Relaxed structures: VRu

In VRu, a fraction x of the V atoms was replaced by Ti. Every composition used one cell of 4 atoms with 2 of these sites, and the atoms and the lattice relaxed.

TiVRu2 (Fm-3m), relaxed in r2SCAN (VASP):
{"group": "Fm-3m", "cell": {"a": 6.057}, "sites": [["Ru", "8c", 0.25, 0.25, 0.25], ["Ti", "4b", 0, 0, 0.5], ["V", "4a", 0, 0, 0]]}

TiVRu2 (Fm-3m), relaxed in PBEsol (Quantum ESPRESSO):
{"group": "Fm-3m", "cell": {"a": 6.012}, "sites": [["Ru", "8c", 0.25, 0.25, 0.25], ["Ti", "4b", 0, 0, 0.5], ["V", "4a", 0, 0, 0]]}

TiVRu2 (Fm-3m), relaxed in LDA (VASP):
{"group": "Fm-3m", "cell": {"a": 5.974}, "sites": [["Ru", "8c", 0.25, 0.25, 0.25], ["Ti", "4b", 0, 0, 0.5], ["V", "4a", 0, 0, 0]]}

TiVRu2 (Fm-3m), relaxed in LAK (VASP):
{"group": "Fm-3m", "cell": {"a": 6.13}, "sites": [["Ru", "8c", 0.25, 0.25, 0.25], ["Ti", "4b", 0, 0, 0.5], ["V", "4a", 0, 0, 0]]}

TiVRu2 (Fm-3m), relaxed in PBE (CP2K):
{"group": "Fm-3m", "cell": {"a": 6.083}, "sites": [["Ru", "8c", 0.25, 0.25, 0.25], ["Ti", "4b", 0, 0, 0.5], ["V", "4a", 0, 0, 0]]}
